Computed properties of WZrTi2N2 (Amm2)

This crystal was derived from HfZrTi2N2 (Amm2; itself made from Ti2N by substitution) by replacing Hf by W.

We optimised the atoms and lattice with plane-wave r2SCAN in our DFT code, keeping the symmetry. For comparison we relaxed it with PBEsol (our DFT code).

Computing times, on virtual CPUs of a shared Intel Xeon (Granite Rapids) server
Method | k-points | One run
r2SCAN (our DFT code) | 11×7×7 | 1.7 min on 1 CPU
r2SCAN (VASP) | 11×7×7 | not given
PBEsol (our DFT code) | 11×7×7 | 55 s on 1 CPU
LAK (VASP) | 11×7×7 | not given
One run is the wall time to compute the 6-atom cell from scratch, at fixed geometry with those k-points, plus any analysis of its bands, orbitals and charges, which differs between methods.

A machine-learned potential finds that this structure, once disturbed, distorts and gains at least 50 meV per atom. The plasma energy is the unscreened one, from the bands' slopes on the Fermi surface, which was sampled on a fine grid of its own, and not on the k-mesh. It is not the plasmon's energy, which is shifted by transitions between bands. Among metals that have been measured, Drude fits to optical data mostly come within 10% of such values for simple and noble metals. They are up to about 40% lower for transition metals and their compounds, and lower still for strongly correlated ones. The mean over directions is a root mean square. Spin-orbit coupling can matter with W: in tests on metals with 5d elements, it lowered the plasma energy by 5% typically and 17% at most. The product ρλ of resistivity and mean free path follows from the Fermi surface alone, which was sampled on a fine grid of its own, and not on the k-mesh. It assumes one mean free path λ for all electrons, and gives neither ρ nor λ by itself. The smaller it is, the less resistivity a thin film's or wire's surfaces add. As a guide to real films it is rough: among metals that have been measured, fits to resistivity against thickness match it for some, and are larger for most, at times tenfold. The mean over directions is a harmonic one. Spin-orbit coupling can matter with W: in tests on W and Pt, it raised ρλ by 10 to 25%.

data_WZrTi2N2
_symmetry_space_group_name_H-M 'Amm2'
_symmetry_Int_Tables_number 38
_cell_length_a 3.088
_cell_length_b 6.943
_cell_length_c 7.309
_cell_angle_alpha 90
_cell_angle_beta 90
_cell_angle_gamma 90
loop_
_atom_site_label
_atom_site_fract_x
_atom_site_fract_y
_atom_site_fract_z
N1 0.5 0 0.4921
N2 0 0 0.0111
Ti1 0 0.204 0.4984
Zr1 0.5 0 0.7878
W1 0.5 0 0.2122

Method | Formation energy (eV/atom) | Volume per atom (Å³) | Drude plasma energy (mean over directions), in eV | Resistivity times mean free path, ρλ (mean over directions), in 10⁻¹⁶ Ω m²
r2SCAN | −1.096 | 13.06 | 3.66 | 13.8
PBEsol | −1.135 | 12.81 | 3.75 | 13.0

It has no band gap in r2SCAN, and the states at the Fermi level are mainly Ti d and W d.

At 0 K, PBEsol finds it unstable, with imaginary vibration at the zone centre (down to 54i cm⁻¹).